KCaP (P4/nmm)

The starting structure is a calculated one, made by putting other elements into a structure from the Materials Project or the Crystallography Open Database and relaxing it with the learned potential PET-OMat.

Structure relaxed by r2SCAN in the program VASP. Also run on that structure: the hybrid HSE06 (VASP).

Computing times, on virtual CPUs of a shared Intel Xeon server
Method | k-points | One run
r2SCAN (VASP) | 5×5×4 | not given
r2SCAN+D3(BJ) (VASP) | 5×5×4 | not given
TASK (GPAW) | 5×5×4 | 2 min on 2 CPUs
DD-RSH-CAM (VASP) | 3×3×2 | not given
HSE06 (VASP) | 3×3×2 | not given
One run is the wall time to compute the 6-atom cell from scratch, at fixed geometry with those k-points, plus any analysis of its bands, orbitals and charges, which differs between methods. One run of DD-RSH-CAM (VASP) leaves out the run for its permittivity.

The formation energy's elemental references include orthorhombic P. A mobility here is the drift mobility that phonons alone allow, with no impurities, defects or alloy disorder; a Hall mobility can be 0.6 to 2 times that. It is from the Boltzmann equation at the r2SCAN geometry, with bands fitted to a separate HSE06 run and spin–orbit coupling added. The phonons and couplings are PBEsol's, as the program for them takes no meta-GGA. The phonons are adjusted to match the speeds of sound and zone-centre vibrations of r2SCAN (VASP), and PBEsol's permittivity is lowered by a rule tuned to measured ones. In tests with r2SCAN the mobility was 0.7 to 1.2 times the highest measured one for the purest crystals (Si, Ge, GaAs and InP). Across 33 crystals this ratio was typically 1.3, as it was with PBEsol, and between 0.8 and 5 in four cases out of five. A change of under about 10% can be numerical.

The crystal is tetragonal (P4/nmm). Its primitive cell in extended XYZ format, in Å:
6
Lattice="5.018 0 0 0 5.018 0 0 0 7.4795" pbc="T T T"
P 2.509 0 6.07
P 0 2.509 1.41
K 2.509 0 2.833
K 0 2.509 4.646
Ca 0 0 0
Ca 2.509 2.509 0

Band gap (eV): r2SCAN gives 2.17, HSE06 gives 2.41
Formation energy (eV/atom): r2SCAN gives −0.960
Volume per atom (Å³): r2SCAN gives 31.39
Electron mobility at 300 K (mean over directions), in cm²/(V s): r2SCAN gives 78.5

In r2SCAN the gap is indirect; the valence edge is mainly P p; the conduction edge is mainly P s and K s. TASK in the program GPAW disagrees on the band gap, giving 3.45 eV. PBEsol+D3(BJ) in the program VASP disagrees on the volume per atom, giving 28.82 Å³.

At 0 K, r2SCAN finds no imaginary vibration at the zone centre, though the machine-learned potential PET-MAD-S 1.6 finds a vibration that is very soft or unstable.